Relaxed structures: Cu2ZnSnSe4

In Cu2ZnSnSe4, one Cu atom in 10 was replaced by Ga or As. All runs used one cell of 40 atoms, in which the atoms and the lattice relaxed.

Ga substituting for Cu in Cu2ZnSnSe4 (I-42m), 1 in 10, relaxed in r2SCAN (our DFT code):
{"group": "I-4", "cell": {"a": 12.854, "c": 11.422}, "sites": [["Cu", "2d", 0, 0.5, 0.75], ["Cu", "8g", 0.0974, 0.801, 0.7512], ["Cu", "8g", 0.1001, 0.8009, 0.2539], ["Ga", "2c", 0, 0.5, 0.25], ["Se", "8g", 0.04, 0.6549, 0.1339], ["Se", "8g", 0.0472, 0.1389, 0.3627], ["Se", "8g", 0.0543, 0.1559, 0.8675], ["Se", "8g", 0.0586, 0.6477, 0.6381], ["Se", "8g", 0.2441, 0.2502, 0.1368], ["Sn", "2a", 0, 0, 0], ["Sn", "8g", 0.0957, 0.2946, 0.5018], ["Zn", "2b", 0, 0, 0.5], ["Zn", "8g", 0.1086, 0.2994, 0.9977]]}

Ga substituting for Cu in Cu2ZnSnSe4 (I-42m), 1 in 10, relaxed in PBEsol (our DFT code):
{"group": "I-4", "cell": {"a": 12.78, "c": 11.32}, "sites": [["Cu", "2d", 0, 0.5, 0.75], ["Cu", "8g", 0.0971, 0.8012, 0.7514], ["Cu", "8g", 0.1003, 0.8002, 0.2538], ["Ga", "2c", 0, 0.5, 0.25], ["Se", "8g", 0.0404, 0.6563, 0.1335], ["Se", "8g", 0.0468, 0.1383, 0.3608], ["Se", "8g", 0.0549, 0.1566, 0.8652], ["Se", "8g", 0.059, 0.6476, 0.6402], ["Se", "8g", 0.2429, 0.2503, 0.1384], ["Sn", "2a", 0, 0, 0], ["Sn", "8g", 0.0958, 0.2942, 0.5022], ["Zn", "2b", 0, 0, 0.5], ["Zn", "8g", 0.1083, 0.2995, 0.9972]]}

Ga substituting for Cu in Cu2ZnSnSe4 (I-42m), 1 in 10, relaxed in optPBE-vdW (VASP):
{"group": "I-4", "cell": {"a": 13.099, "c": 11.604}, "sites": [["Cu", "2d", 0, 0.5, 0.75], ["Cu", "8g", 0.0972, 0.8012, 0.7514], ["Cu", "8g", 0.1002, 0.8006, 0.2547], ["Ga", "2c", 0, 0.5, 0.25], ["Se", "8g", 0.0405, 0.655, 0.1337], ["Se", "8g", 0.0472, 0.1389, 0.3621], ["Se", "8g", 0.0547, 0.1559, 0.8667], ["Se", "8g", 0.0586, 0.6478, 0.639], ["Se", "8g", 0.2437, 0.2501, 0.1372], ["Sn", "2a", 0, 0, 0], ["Sn", "8g", 0.0957, 0.2947, 0.5019], ["Zn", "2b", 0, 0, 0.5], ["Zn", "8g", 0.1087, 0.2995, 0.9973]]}

Ga substituting for Cu in Cu2ZnSnSe4 (I-42m), 1 in 10, relaxed in r2SCAN+SOC (our DFT code):
{"group": "I-4", "cell": {"a": 12.852, "c": 11.423}, "sites": [["Cu", "2d", 0, 0.5, 0.75], ["Cu", "8g", 0.0974, 0.8011, 0.7513], ["Cu", "8g", 0.1, 0.8008, 0.2537], ["Ga", "2c", 0, 0.5, 0.25], ["Se", "8g", 0.0399, 0.6549, 0.1338], ["Se", "8g", 0.0472, 0.1388, 0.3627], ["Se", "8g", 0.0543, 0.1558, 0.8676], ["Se", "8g", 0.0587, 0.6478, 0.6382], ["Se", "8g", 0.2441, 0.2503, 0.1369], ["Sn", "2a", 0, 0, 0], ["Sn", "8g", 0.0956, 0.2946, 0.5018], ["Zn", "2b", 0, 0, 0.5], ["Zn", "8g", 0.1087, 0.2994, 0.9978]]}

Ga substituting for Cu in Cu2ZnSnSe4 (I-42m), 1 in 10, relaxed in HSE06 (our DFT code):
{"group": "I-4", "cell": {"a": 12.905, "c": 11.502}, "sites": [["Cu", "2d", 0, 0.5, 0.75], ["Cu", "8g", 0.097, 0.8006, 0.751], ["Cu", "8g", 0.1004, 0.8011, 0.2543], ["Ga", "2c", 0, 0.5, 0.25], ["Se", "8g", 0.0412, 0.6527, 0.133], ["Se", "8g", 0.0478, 0.1405, 0.3653], ["Se", "8g", 0.0539, 0.1542, 0.8702], ["Se", "8g", 0.0572, 0.648, 0.6348], ["Se", "8g", 0.2458, 0.2495, 0.1345], ["Sn", "2a", 0, 0, 0], ["Sn", "8g", 0.0957, 0.2948, 0.5014], ["Zn", "2b", 0, 0, 0.5], ["Zn", "8g", 0.1088, 0.2991, 0.9983]]}

As substituting for Cu in Cu2ZnSnSe4 (I-42m), 1 in 10, relaxed in r2SCAN (our DFT code):
{"group": "I-4", "cell": {"a": 12.893, "c": 11.47}, "sites": [["As", "2c", 0, 0.5, 0.25], ["Cu", "2d", 0, 0.5, 0.75], ["Cu", "8g", 0.0996, 0.8042, 0.2538], ["Cu", "8g", 0.1001, 0.8006, 0.7498], ["Se", "8g", 0.0446, 0.6653, 0.1256], ["Se", "8g", 0.0481, 0.14, 0.3647], ["Se", "8g", 0.0512, 0.1553, 0.8656], ["Se", "8g", 0.0586, 0.6475, 0.6384], ["Se", "8g", 0.2423, 0.2528, 0.1376], ["Sn", "2a", 0, 0, 0], ["Sn", "8g", 0.0976, 0.2939, 0.5052], ["Zn", "2b", 0, 0, 0.5], ["Zn", "8g", 0.1078, 0.2978, 0.9948]]}

As substituting for Cu in Cu2ZnSnSe4 (I-42m), 1 in 10, relaxed in PBEsol (our DFT code):
{"group": "I-4", "cell": {"a": 12.834, "c": 11.334}, "sites": [["As", "2c", 0, 0.5, 0.25], ["Cu", "2d", 0, 0.5, 0.75], ["Cu", "8g", 0.0998, 0.8, 0.7498], ["Cu", "8g", 0.1005, 0.8054, 0.2554], ["Se", "8g", 0.0441, 0.6675, 0.128], ["Se", "8g", 0.0482, 0.1388, 0.3626], ["Se", "8g", 0.0513, 0.1565, 0.8638], ["Se", "8g", 0.0593, 0.6469, 0.6399], ["Se", "8g", 0.2425, 0.2521, 0.1387], ["Sn", "2a", 0, 0, 0], ["Sn", "8g", 0.097, 0.2945, 0.5038], ["Zn", "2b", 0, 0, 0.5], ["Zn", "8g", 0.1078, 0.2978, 0.9953]]}

As substituting for Cu in Cu2ZnSnSe4 (I-42m), 1 in 10, relaxed in optPBE-vdW (VASP):
{"group": "I-4", "cell": {"a": 13.152, "c": 11.622}, "sites": [["As", "2c", 0, 0.5, 0.25], ["Cu", "2d", 0, 0.5, 0.75], ["Cu", "8g", 0.0997, 0.7999, 0.7498], ["Cu", "8g", 0.1004, 0.8058, 0.2564], ["Se", "8g", 0.0442, 0.6661, 0.1282], ["Se", "8g", 0.0486, 0.1394, 0.3638], ["Se", "8g", 0.0513, 0.1558, 0.8652], ["Se", "8g", 0.0588, 0.647, 0.6387], ["Se", "8g", 0.2433, 0.2517, 0.1372], ["Sn", "2a", 0, 0, 0], ["Sn", "8g", 0.0969, 0.2949, 0.5035], ["Zn", "2b", 0, 0, 0.5], ["Zn", "8g", 0.1081, 0.2978, 0.9953]]}

As substituting for Cu in Cu2ZnSnSe4 (I-42m), 1 in 10, relaxed in r2SCAN+SOC (our DFT code):
{"group": "I-4", "cell": {"a": 12.89, "c": 11.476}, "sites": [["As", "2c", 0, 0.5, 0.25], ["Cu", "2d", 0, 0.5, 0.75], ["Cu", "8g", 0.0996, 0.8041, 0.2538], ["Cu", "8g", 0.1001, 0.8007, 0.7498], ["Se", "8g", 0.0448, 0.6653, 0.1253], ["Se", "8g", 0.048, 0.1402, 0.3649], ["Se", "8g", 0.0512, 0.1553, 0.8655], ["Se", "8g", 0.0585, 0.6476, 0.6384], ["Se", "8g", 0.2421, 0.2529, 0.1376], ["Sn", "2a", 0, 0, 0], ["Sn", "8g", 0.0978, 0.2939, 0.5054], ["Zn", "2b", 0, 0, 0.5], ["Zn", "8g", 0.1077, 0.2978, 0.9946]]}

As substituting for Cu in Cu2ZnSnSe4 (I-42m), 1 in 10, relaxed in HSE06 (our DFT code):
{"group": "I-4", "cell": {"a": 12.887, "c": 11.637}, "sites": [["As", "2c", 0, 0.5, 0.25], ["Cu", "2d", 0, 0.5, 0.75], ["Cu", "8g", 0.0978, 0.7997, 0.2521], ["Cu", "8g", 0.0999, 0.8024, 0.7508], ["Se", "8g", 0.0464, 0.6585, 0.1198], ["Se", "8g", 0.0481, 0.1436, 0.3688], ["Se", "8g", 0.0525, 0.1524, 0.8673], ["Se", "8g", 0.0561, 0.6496, 0.637], ["Se", "8g", 0.2408, 0.2539, 0.1361], ["Sn", "2a", 0, 0, 0], ["Sn", "8g", 0.0992, 0.2926, 0.5087], ["Zn", "2b", 0, 0, 0.5], ["Zn", "8g", 0.1075, 0.2984, 0.9926]]}
